Crystal record: MoCoCu2 (P4/mmm)

This crystal was modelled from MnCoNi2 (P4/mmm) by replacing Mn by Mo, then replacing Ni by Cu.

How was it computed?
The geometry is from PBEsol (GPAW, 650 eV cutoff) under symmetry constraints. Single-point runs followed with MS1 (VASP). Values from the machine-learned potential MACE-MPA-0 and r2SCAN (VASP) follow a separate relaxation.

Computing times, on virtual CPUs of a shared AMD EPYC server
Method | k-points | One run
PBEsol (GPAW) | 11×11×10 | 2 min on 8 CPUs
r2SCAN (VASP) | 11×11×10 | not given
MS1 (VASP) | 11×11×10 | not given
MACE-MPA-0 | n/a | under 1 s on 1 CPU
PBEsol+DMFT (w2dynamics) | 18×18×14 | not given
One run is the wall time to compute the 4-atom cell from scratch, at fixed geometry with those k-points, plus any analysis of its bands, orbitals and charges, which differs between methods. DMFT's k-points and times are for primitive cells, which can have fewer atoms, and one run covers its bands and all the iterations of its loop.

A machine-learned potential finds that this structure, once disturbed, distorts and gains at least 68 meV per atom. The Fermi velocity is from interpolated bands, which at times puts it 10 to 20% too low. MS1 is a meta-GGA “made simple”, with one fitted parameter. The density of states is a broadened average over interpolated bands, and can be 20% or more from the value at the Fermi level itself. The spins were started parallel, and another order may lie lower.

What does the calculation predict?
Property | PBEsol | MACE-MPA-0 | r2SCAN | MS1
Formation energy (eV/atom) | 0.342 | 0.331 | n/a | n/a
Spin moment per atom (μB) | 0.14 | n/a | 0.83 | 0.39
Volume per atom (Å³) | 12.18 | 12.70 | n/a | n/a
Bulk modulus (GPa) | n/a | 190 | n/a | n/a
Density of states at E_F (states/eV per atom) | 1.40 | n/a | 0.82 | 0.94
Mean Fermi velocity (10⁵ m/s) | 2.6 | n/a | 2.7 | 2.8

It has no band gap in PBEsol, and the states at the Fermi level are mainly Co d and Mo d. In VASP, PBEsol gives a spin moment per atom of 0.08 μB. Dynamical mean-field theory (PBEsol+DMFT in w2dynamics; U = 7.3 eV and J = 0.88 eV on Co d; U = 3.2 eV and J = 0.53 eV on Mo d) describes the paramagnet at 600 K. Such results depend on U and J. The paramagnet is a Fermi liquid. It has a mass enhancement of 1.3 and no large unscreened d moment.

What is known of its stability?
At 0 K, MACE-MPA-0 finds it unstable, with imaginary vibration in a supercell of 32 atoms (down to 43i cm⁻¹). In PBEsol it is unstable against its elements.

Where are the atoms?
{"space_group": "P4/mmm (No. 123)", "abc_angstrom": [3.441, 3.441, 4.116], "angles": [90, 90, 90], "sites": [["Mo", "1a", 0, 0, 0], ["Co", "1c", 0.5, 0.5, 0], ["Cu", "2e", 0, 0.5, 0.5]]}